Relaxed structures: Ta3Br8

Sheets with different numbers of (0001) layers were taken from layered Ta3Br8, stacked as in the bulk. Each sheet stands free in vacuum, and its atoms and in-plane lattice relaxed.

A sheet of Ta3Br8 (P-3m1), 1 layer, relaxed in PBE+D3(BJ) (GPAW):
11
Lattice="7.0409 0 0 -3.5205 6.0976 0 0 0 16.78" pbc="T T F"
Br 3.52 2.033 6.486
Br 0 2 7.072
Br -1.789 5.098 7.072
Br 1.789 5.098 7.072
Ta 3.52 0.39 8.504
Ta 2.098 2.854 8.504
Ta 4.943 2.854 8.504
Br 0 4.065 9.915
Br 1.765 1.019 10.289
Br 5.276 1.019 10.289
Br 3.52 4.059 10.289

A sheet of Ta3Br8 (P-3m1), 2 layers, relaxed in PBE+D3(BJ) (GPAW):
22
Lattice="7.0351 0 0 -3.5175 6.0926 0 0 0 23.6152" pbc="T T F"
Br 3.518 2.031 6.472
Br 0 1.999 7.054
Br -1.787 5.093 7.054
Br 1.787 5.093 7.054
Ta 3.518 0.387 8.49
Ta 2.094 2.853 8.49
Ta 4.941 2.853 8.49
Br 0 4.062 9.903
Br 1.76 1.016 10.266
Br 5.275 1.016 10.266
Br 3.518 4.06 10.266
Br 0 2.033 13.35
Br -1.757 5.076 13.35
Br 1.757 5.076 13.35
Br 3.518 2.031 13.713
Ta -1.423 3.24 15.125
Ta 1.423 3.24 15.125
Ta 0 5.705 15.125
Br 1.731 0.999 16.561
Br 5.304 0.999 16.561
Br 3.518 4.094 16.561
Br 0 4.062 17.143
